Relaxed structures: MgZnO2

One point defect at a time was put into MgZnO2: Zn vacancy; Mg-on-Zn antisite; Cu interstitial. The perfect cell has 36 atoms. Its lattice was held, and the atoms relaxed.

A neutral Cu interstitial in MgZnO2 (P3m1), 36-atom cell, relaxed in PBE (VASP):
37
Lattice="5.2076 -2.8578 4.9499 -5.2076 -5.7156 0 5.2076 -2.8578 -4.9499" pbc="T T T"
Mg 0.024 -7.591 -3.267
O 2.015 -7.62 -3.264
Zn 2.593 -5.707 -3.285
O 4.604 -5.709 -3.289
Zn 2.68 -2.819 -1.801
O 4.629 -8.581 -1.574
Zn 2.631 -8.52 -1.59
O 1.96 -4.751 -1.629
Mg 5.133 -4.756 -1.637
Mg -0.062 -4.746 -1.621
O 4.644 -2.838 -1.639
O 7.097 -4.663 -1.477
O 1.854 -1.803 -0.207
O 1.964 -7.665 0.04
Mg -0.006 -7.612 0.017
Mg 5.231 -7.607 0.043
O 7.222 -7.59 0.019
Zn 2.68 -5.866 -0.042
Zn -2.574 -5.712 0.039
O -0.593 -5.733 0.019
O 4.644 -5.716 0.023
O 9.837 -5.646 0.032
Mg -0.147 -1.842 -0.006
Zn 7.838 -5.69 0.076
Cu 1.873 -3.565 0.425
O 1.854 -4.993 1.635
O 7.171 -4.706 1.632
Zn 2.653 -8.552 1.688
O 4.66 -8.56 1.673
Mg -0.147 -4.8 1.702
Mg 5.201 -4.753 1.666
O 4.777 -2.802 1.746
Zn 2.936 -2.577 2.136
O 2.094 -7.594 3.346
Zn 2.634 -5.684 3.323
O 4.615 -5.69 3.294
Mg 0.15 -7.561 3.403
